Relaxed structures: NaLa2TaO6

Biaxial strain was applied to NaLa2TaO6 in the (010) plane. Positive strain is tensile. The atoms and the rest of the lattice relaxed, so that the only stress is the imposed one.

NaLa2TaO6 (P21/c), relaxed in SG4 (VASP):
{"group": "P2_1/c", "cell": {"a": 5.656, "b": 5.957, "c": 9.836, "beta": 124.1}, "sites": [["La", "4e", 0.2256, 0.56, 0.2443], ["Na", "2a", 0, 0, 0], ["O", "4e", 0.1612, 0.676, 0.9478], ["O", "4e", 0.256, 0.2236, 0.9252], ["O", "4e", 0.3952, 0.557, 0.7727], ["Ta", "2d", 0.5, 0, 0.5]]}

NaLa2TaO6 (P21/c), relaxed in HSE12s+SOC (our DFT code):
{"group": "P2_1/c", "cell": {"a": 5.669, "b": 5.955, "c": 9.863, "beta": 124.16}, "sites": [["La", "4e", 0.2273, 0.5588, 0.245], ["Na", "2a", 0, 0, 0], ["O", "4e", 0.1648, 0.6754, 0.9485], ["O", "4e", 0.2587, 0.2251, 0.9272], ["O", "4e", 0.3938, 0.5554, 0.7743], ["Ta", "2d", 0.5, 0, 0.5]]}

NaLa2TaO6 (P21/c), -0.8% biaxial strain in the (010) plane, relaxed in r2SCAN (our DFT code):
{"group": "P2_1/c", "cell": {"a": 5.646, "b": 6.019, "c": 9.804, "beta": 124.32}, "sites": [["La", "4e", 0.2303, 0.5614, 0.2465], ["Na", "2a", 0, 0, 0], ["O", "4e", 0.1611, 0.6729, 0.9498], ["O", "4e", 0.2644, 0.2223, 0.932], ["O", "4e", 0.3851, 0.5513, 0.77], ["Ta", "2d", 0.5, 0, 0.5]]}

NaLa2TaO6 (P21/c), -0.8% biaxial strain in the (010) plane, relaxed in PBEsol (our DFT code):
{"group": "P2_1/c", "cell": {"a": 5.612, "b": 6.001, "c": 9.745, "beta": 124.14}, "sites": [["La", "4e", 0.2274, 0.5629, 0.2454], ["Na", "2a", 0, 0, 0], ["O", "4e", 0.1592, 0.673, 0.9493], ["O", "4e", 0.2605, 0.2228, 0.928], ["O", "4e", 0.39, 0.5551, 0.7703], ["Ta", "2d", 0.5, 0, 0.5]]}

NaLa2TaO6 (P21/c), -0.8% biaxial strain in the (010) plane, relaxed in SG4 (VASP):
{"group": "P2_1/c", "cell": {"a": 5.611, "b": 6.0, "c": 9.756, "beta": 124.11}, "sites": [["La", "4e", 0.227, 0.5626, 0.2453], ["Na", "2a", 0, 0, 0], ["O", "4e", 0.1585, 0.6732, 0.9488], ["O", "4e", 0.2597, 0.2228, 0.9272], ["O", "4e", 0.3912, 0.5558, 0.7706], ["Ta", "2d", 0.5, 0, 0.5]]}

NaLa2TaO6 (P21/c), -0.8% biaxial strain in the (010) plane, relaxed in r2SCAN+SOC (our DFT code):
{"group": "P2_1/c", "cell": {"a": 5.646, "b": 6.017, "c": 9.803, "beta": 124.33}, "sites": [["La", "4e", 0.2303, 0.5613, 0.2465], ["Na", "2a", 0, 0, 0], ["O", "4e", 0.1612, 0.673, 0.9498], ["O", "4e", 0.2643, 0.2224, 0.9319], ["O", "4e", 0.385, 0.5513, 0.77], ["Ta", "2d", 0.5, 0, 0.5]]}

NaLa2TaO6 (P21/c), -0.8% biaxial strain in the (010) plane, relaxed in HSE06 (our DFT code):
{"group": "P2_1/c", "cell": {"a": 5.639, "b": 6.014, "c": 9.823, "beta": 124.11}, "sites": [["La", "4e", 0.2277, 0.5613, 0.2454], ["Na", "2a", 0, 0, 0], ["O", "4e", 0.1616, 0.6728, 0.9491], ["O", "4e", 0.2608, 0.2245, 0.9276], ["O", "4e", 0.3919, 0.5557, 0.7727], ["Ta", "2d", 0.5, 0, 0.5]]}

NaLa2TaO6 (P21/c), -0.8% biaxial strain in the (010) plane, relaxed in HSE12s+SOC (our DFT code):
{"group": "P2_1/c", "cell": {"a": 5.624, "b": 5.997, "c": 9.785, "beta": 124.16}, "sites": [["La", "4e", 0.2286, 0.5614, 0.2459], ["Na", "2a", 0, 0, 0], ["O", "4e", 0.1624, 0.6727, 0.9495], ["O", "4e", 0.2621, 0.2244, 0.9291], ["O", "4e", 0.3898, 0.5543, 0.7722], ["Ta", "2d", 0.5, 0, 0.5]]}

NaLa2TaO6 (P21/c), -1.6% biaxial strain in the (010) plane, relaxed in r2SCAN (our DFT code):
{"group": "P2_1/c", "cell": {"a": 5.601, "b": 6.064, "c": 9.725, "beta": 124.32}, "sites": [["La", "4e", 0.231, 0.5641, 0.2475], ["Na", "2a", 0, 0, 0], ["O", "4e", 0.1588, 0.6708, 0.9506], ["O", "4e", 0.2668, 0.2222, 0.9331], ["O", "4e", 0.3822, 0.5507, 0.7682], ["Ta", "2d", 0.5, 0, 0.5]]}

NaLa2TaO6 (P21/c), -1.6% biaxial strain in the (010) plane, relaxed in PBEsol (our DFT code):
{"group": "P2_1/c", "cell": {"a": 5.567, "b": 6.046, "c": 9.666, "beta": 124.14}, "sites": [["La", "4e", 0.2285, 0.5657, 0.2465], ["Na", "2a", 0, 0, 0], ["O", "4e", 0.1568, 0.6707, 0.95], ["O", "4e", 0.2635, 0.2225, 0.9295], ["O", "4e", 0.3868, 0.5542, 0.7684], ["Ta", "2d", 0.5, 0, 0.5]]}

NaLa2TaO6 (P21/c), -1.6% biaxial strain in the (010) plane, relaxed in SG4 (VASP):
{"group": "P2_1/c", "cell": {"a": 5.565, "b": 6.045, "c": 9.678, "beta": 124.11}, "sites": [["La", "4e", 0.2281, 0.5653, 0.2464], ["Na", "2a", 0, 0, 0], ["O", "4e", 0.156, 0.6707, 0.9497], ["O", "4e", 0.263, 0.2223, 0.9288], ["O", "4e", 0.3879, 0.5549, 0.7687], ["Ta", "2d", 0.5, 0, 0.5]]}

NaLa2TaO6 (P21/c), -1.6% biaxial strain in the (010) plane, relaxed in r2SCAN+SOC (our DFT code):
{"group": "P2_1/c", "cell": {"a": 5.6, "b": 6.063, "c": 9.724, "beta": 124.33}, "sites": [["La", "4e", 0.231, 0.5641, 0.2475], ["Na", "2a", 0, 0, 0], ["O", "4e", 0.1589, 0.6708, 0.9506], ["O", "4e", 0.2668, 0.2223, 0.9331], ["O", "4e", 0.3822, 0.5507, 0.7683], ["Ta", "2d", 0.5, 0, 0.5]]}

NaLa2TaO6 (P21/c), -1.6% biaxial strain in the (010) plane, relaxed in HSE06 (our DFT code):
{"group": "P2_1/c", "cell": {"a": 5.593, "b": 6.057, "c": 9.744, "beta": 124.11}, "sites": [["La", "4e", 0.2289, 0.564, 0.2464], ["Na", "2a", 0, 0, 0], ["O", "4e", 0.1591, 0.6703, 0.95], ["O", "4e", 0.2641, 0.2239, 0.9294], ["O", "4e", 0.3882, 0.5545, 0.7706], ["Ta", "2d", 0.5, 0, 0.5]]}

NaLa2TaO6 (P21/c), -1.6% biaxial strain in the (010) plane, relaxed in HSE12s+SOC (our DFT code):
{"group": "P2_1/c", "cell": {"a": 5.579, "b": 6.04, "c": 9.706, "beta": 124.16}, "sites": [["La", "4e", 0.2297, 0.5641, 0.2469], ["Na", "2a", 0, 0, 0], ["O", "4e", 0.1599, 0.6702, 0.9504], ["O", "4e", 0.2652, 0.2239, 0.9307], ["O", "4e", 0.3862, 0.5532, 0.7703], ["Ta", "2d", 0.5, 0, 0.5]]}

NaLa2TaO6 (P21/c), -2.4% biaxial strain in the (010) plane, relaxed in r2SCAN (our DFT code):
{"group": "P2_1/c", "cell": {"a": 5.555, "b": 6.112, "c": 9.646, "beta": 124.32}, "sites": [["La", "4e", 0.2316, 0.567, 0.2485], ["Na", "2a", 0, 0, 0], ["O", "4e", 0.1566, 0.6688, 0.9512], ["O", "4e", 0.2691, 0.2223, 0.9341], ["O", "4e", 0.3797, 0.5504, 0.7666], ["Ta", "2d", 0.5, 0, 0.5]]}

NaLa2TaO6 (P21/c), -2.4% biaxial strain in the (010) plane, relaxed in PBEsol (our DFT code):
{"group": "P2_1/c", "cell": {"a": 5.521, "b": 6.092, "c": 9.588, "beta": 124.14}, "sites": [["La", "4e", 0.2293, 0.5684, 0.2477], ["Na", "2a", 0, 0, 0], ["O", "4e", 0.1543, 0.6685, 0.9507], ["O", "4e", 0.2664, 0.2223, 0.9308], ["O", "4e", 0.384, 0.5536, 0.7667], ["Ta", "2d", 0.5, 0, 0.5]]}

NaLa2TaO6 (P21/c), -2.4% biaxial strain in the (010) plane, relaxed in SG4 (VASP):
{"group": "P2_1/c", "cell": {"a": 5.52, "b": 6.091, "c": 9.599, "beta": 124.11}, "sites": [["La", "4e", 0.2289, 0.5681, 0.2475], ["Na", "2a", 0, 0, 0], ["O", "4e", 0.1536, 0.6686, 0.9503], ["O", "4e", 0.2658, 0.2221, 0.9301], ["O", "4e", 0.3851, 0.5542, 0.7669], ["Ta", "2d", 0.5, 0, 0.5]]}

NaLa2TaO6 (P21/c), -2.4% biaxial strain in the (010) plane, relaxed in r2SCAN+SOC (our DFT code):
{"group": "P2_1/c", "cell": {"a": 5.555, "b": 6.111, "c": 9.645, "beta": 124.33}, "sites": [["La", "4e", 0.2316, 0.5669, 0.2485], ["Na", "2a", 0, 0, 0], ["O", "4e", 0.1567, 0.6688, 0.9513], ["O", "4e", 0.269, 0.2224, 0.9341], ["O", "4e", 0.3797, 0.5504, 0.7667], ["Ta", "2d", 0.5, 0, 0.5]]}

NaLa2TaO6 (P21/c), -2.4% biaxial strain in the (010) plane, relaxed in HSE06 (our DFT code):
{"group": "P2_1/c", "cell": {"a": 5.548, "b": 6.101, "c": 9.665, "beta": 124.11}, "sites": [["La", "4e", 0.2298, 0.5668, 0.2475], ["Na", "2a", 0, 0, 0], ["O", "4e", 0.1567, 0.668, 0.9507], ["O", "4e", 0.267, 0.2236, 0.9309], ["O", "4e", 0.3849, 0.5536, 0.7688], ["Ta", "2d", 0.5, 0, 0.5]]}

NaLa2TaO6 (P21/c), -2.4% biaxial strain in the (010) plane, relaxed in HSE12s+SOC (our DFT code):
{"group": "P2_1/c", "cell": {"a": 5.534, "b": 6.085, "c": 9.627, "beta": 124.16}, "sites": [["La", "4e", 0.2306, 0.5669, 0.248], ["Na", "2a", 0, 0, 0], ["O", "4e", 0.1576, 0.668, 0.9511], ["O", "4e", 0.268, 0.2237, 0.9321], ["O", "4e", 0.383, 0.5524, 0.7684], ["Ta", "2d", 0.5, 0, 0.5]]}

NaLa2TaO6 (P21/c), -2.4% biaxial strain in the (010) plane, other dimensions held, relaxed in r2SCAN (our DFT code):
{"group": "P2_1/c", "cell": {"a": 5.555, "b": 5.974, "c": 9.646, "beta": 124.32}, "sites": [["La", "4e", 0.2321, 0.5629, 0.2484], ["Na", "2a", 0, 0, 0], ["O", "4e", 0.1584, 0.6743, 0.9507], ["O", "4e", 0.267, 0.2195, 0.9368], ["O", "4e", 0.3766, 0.5459, 0.766], ["Ta", "2d", 0.5, 0, 0.5]]}

NaLa2TaO6 (P21/c), -2.4% biaxial strain in the (010) plane, other dimensions held, relaxed in PBEsol (our DFT code):
{"group": "P2_1/c", "cell": {"a": 5.521, "b": 5.957, "c": 9.588, "beta": 124.14}, "sites": [["La", "4e", 0.2298, 0.5648, 0.2476], ["Na", "2a", 0, 0, 0], ["O", "4e", 0.156, 0.674, 0.9499], ["O", "4e", 0.2644, 0.2194, 0.9337], ["O", "4e", 0.3809, 0.5491, 0.766], ["Ta", "2d", 0.5, 0, 0.5]]}

NaLa2TaO6 (P21/c), -2.4% biaxial strain in the (010) plane, other dimensions held, relaxed in SG4 (VASP):
{"group": "P2_1/c", "cell": {"a": 5.52, "b": 5.957, "c": 9.599, "beta": 124.11}, "sites": [["La", "4e", 0.2294, 0.5645, 0.2475], ["Na", "2a", 0, 0, 0], ["O", "4e", 0.1552, 0.6739, 0.9495], ["O", "4e", 0.2638, 0.2193, 0.9329], ["O", "4e", 0.3821, 0.5499, 0.7663], ["Ta", "2d", 0.5, 0, 0.5]]}

NaLa2TaO6 (P21/c), -2.4% biaxial strain in the (010) plane, other dimensions held, relaxed in r2SCAN+SOC (our DFT code):
{"group": "P2_1/c", "cell": {"a": 5.555, "b": 5.973, "c": 9.645, "beta": 124.33}, "sites": [["La", "4e", 0.2321, 0.5627, 0.2483], ["Na", "2a", 0, 0, 0], ["O", "4e", 0.1586, 0.6744, 0.9508], ["O", "4e", 0.2667, 0.2197, 0.9368], ["O", "4e", 0.3766, 0.5461, 0.7661], ["Ta", "2d", 0.5, 0, 0.5]]}

NaLa2TaO6 (P21/c), -2.4% biaxial strain in the (010) plane, other dimensions held, relaxed in HSE06 (our DFT code):
{"group": "P2_1/c", "cell": {"a": 5.548, "b": 5.972, "c": 9.665, "beta": 124.11}, "sites": [["La", "4e", 0.2301, 0.5633, 0.2475], ["Na", "2a", 0, 0, 0], ["O", "4e", 0.1583, 0.6735, 0.9499], ["O", "4e", 0.2647, 0.2211, 0.9333], ["O", "4e", 0.3825, 0.5497, 0.7683], ["Ta", "2d", 0.5, 0, 0.5]]}

NaLa2TaO6 (P21/c), -2.4% biaxial strain in the (010) plane, other dimensions held, relaxed in HSE12s+SOC (our DFT code):
{"group": "P2_1/c", "cell": {"a": 5.534, "b": 5.955, "c": 9.627, "beta": 124.16}, "sites": [["La", "4e", 0.2308, 0.5632, 0.2479], ["Na", "2a", 0, 0, 0], ["O", "4e", 0.1593, 0.6735, 0.9504], ["O", "4e", 0.2656, 0.2212, 0.9346], ["O", "4e", 0.3805, 0.5485, 0.7679], ["Ta", "2d", 0.5, 0, 0.5]]}
